Relaxed structures: MnPd

In MnPd, one Mn atom in 16 was replaced by Ti, V or Mo. All runs used one cell of 32 atoms, in which the atoms and the lattice relaxed.

Ti substituting for Mn in MnPd (Pm-3m), 1 in 16, spin-polarized, not the ground state, relaxed in r2SCAN:
{"group": "Fm-3m", "cell": {"a": 12.464}, "sites": [["Mn", "4b", 0, 0, 0.5], ["Mn", "8c", 0.25, 0.25, 0.25], ["Mn", "24d", 0, 0.25, 0.25], ["Mn", "24e", 0, 0, 0.2517], ["Pd", "32f", 0.1235, 0.1235, 0.1235], ["Pd", "32f", 0.1255, 0.1255, 0.3745], ["Ti", "4a", 0, 0, 0]]}

Ti substituting for Mn in MnPd (Pm-3m), 1 in 16, spin-polarized, not the ground state, relaxed in PBEsol:
{"group": "Fm-3m", "cell": {"a": 12.287}, "sites": [["Mn", "4b", 0, 0, 0.5], ["Mn", "8c", 0.25, 0.25, 0.25], ["Mn", "24d", 0, 0.25, 0.25], ["Mn", "24e", 0, 0, 0.2514], ["Pd", "32f", 0.1241, 0.1241, 0.1241], ["Pd", "32f", 0.1252, 0.1252, 0.3748], ["Ti", "4a", 0, 0, 0]]}

V substituting for Mn in MnPd (Pm-3m), 1 in 16, spin-polarized, not the ground state, relaxed in r2SCAN (doubtful: the run may have ended in a false, metastable or unconverged electronic or spin state):
{"group": "Fm-3m", "cell": {"a": 12.452}, "sites": [["Mn", "4b", 0, 0, 0.5], ["Mn", "8c", 0.25, 0.25, 0.25], ["Mn", "24d", 0, 0.25, 0.25], ["Mn", "24e", 0, 0, 0.2496], ["Pd", "32f", 0.125, 0.125, 0.375], ["Pd", "32f", 0.125, 0.125, 0.125], ["V", "4a", 0, 0, 0]]}

V substituting for Mn in MnPd (Pm-3m), 1 in 16, spin-polarized, not the ground state, relaxed in PBEsol (doubtful: the run may have ended in a false, metastable or unconverged electronic or spin state):
{"group": "Fm-3m", "cell": {"a": 12.281}, "sites": [["Mn", "4b", 0, 0, 0.5], ["Mn", "8c", 0.25, 0.25, 0.25], ["Mn", "24d", 0, 0.25, 0.25], ["Mn", "24e", 0, 0, 0.2503], ["Pd", "32f", 0.1243, 0.1243, 0.1243], ["Pd", "32f", 0.1252, 0.1252, 0.3748], ["V", "4a", 0, 0, 0]]}

Mo substituting for Mn in MnPd (Pm-3m), 1 in 16, spin-polarized, not the ground state, relaxed in r2SCAN (doubtful):
{"group": "Fm-3m", "cell": {"a": 12.469}, "sites": [["Mn", "4b", 0, 0, 0.5], ["Mn", "8c", 0.25, 0.25, 0.25], ["Mn", "24d", 0, 0.25, 0.25], ["Mn", "24e", 0, 0, 0.2471], ["Mo", "4a", 0, 0, 0], ["Pd", "32f", 0.1245, 0.1245, 0.3755], ["Pd", "32f", 0.1268, 0.1268, 0.1268]]}

Mo substituting for Mn in MnPd (Pm-3m), 1 in 16, spin-polarized, not the ground state, relaxed in PBEsol (doubtful):
{"group": "Fm-3m", "cell": {"a": 12.28}, "sites": [["Mn", "4b", 0, 0, 0.5], ["Mn", "8c", 0.25, 0.25, 0.25], ["Mn", "24d", 0, 0.25, 0.25], ["Mn", "24e", 0, 0, 0.2445], ["Mo", "4a", 0, 0, 0], ["Pd", "32f", 0.1241, 0.1241, 0.3759], ["Pd", "32f", 0.1279, 0.1279, 0.1279]]}
